Relaxed structures: InAlTe2

A uniaxial stress strained InAlTe2 along [11-20]. Positive strain is tensile. Indices refer to the conventional cell of the ordered crystal (R-3m). The atoms and the rest of the lattice relaxed, so that the only stress is the imposed one.

InAlTe2 (R-3m), -2.4% uniaxial strain along [11-20], relaxed in PBE (VASP):
{"group": "C2/m", "cell": {"a": 7.258, "b": 4.06, "c": 8.217, "beta": 106.48}, "sites": [["Al", "2a", 0, 0, 0], ["In", "2d", 0, 0.5, 0.5], ["Te", "4i", 0.2306, 0.5, 0.1975]]}

InAlTe2 (R-3m), -1.2% uniaxial strain along [11-20], relaxed in PBE (VASP):
{"group": "C2/m", "cell": {"a": 7.234, "b": 4.11, "c": 8.192, "beta": 106.8}, "sites": [["Al", "2a", 0, 0, 0], ["In", "2d", 0, 0.5, 0.5], ["Te", "4i", 0.2317, 0.5, 0.1979]]}

InAlTe2 (R-3m), +1.2% uniaxial strain along [11-20], relaxed in PBE (VASP):
{"group": "C2/m", "cell": {"a": 7.177, "b": 4.21, "c": 8.14, "beta": 107.4}, "sites": [["Al", "2a", 0, 0, 0], ["In", "2d", 0, 0.5, 0.5], ["Te", "4i", 0.2339, 0.5, 0.1987]]}

InAlTe2 (R-3m), +2.4% uniaxial strain along [11-20], relaxed in PBE (VASP):
{"group": "C2/m", "cell": {"a": 7.15, "b": 4.259, "c": 8.11, "beta": 107.69}, "sites": [["Al", "2a", 0, 0, 0], ["In", "2d", 0, 0.5, 0.5], ["Te", "4i", 0.235, 0.5, 0.1993]]}

InAlTe2 (R-3m), +2.4% uniaxial strain along [11-20], other dimensions held, relaxed in PBE (VASP):
{"group": "C2/m", "cell": {"a": 7.205, "b": 4.259, "c": 8.168, "beta": 107.1}, "sites": [["Al", "2a", 0, 0, 0], ["In", "2d", 0, 0.5, 0.5], ["Te", "4i", 0.2334, 0.5, 0.1974]]}
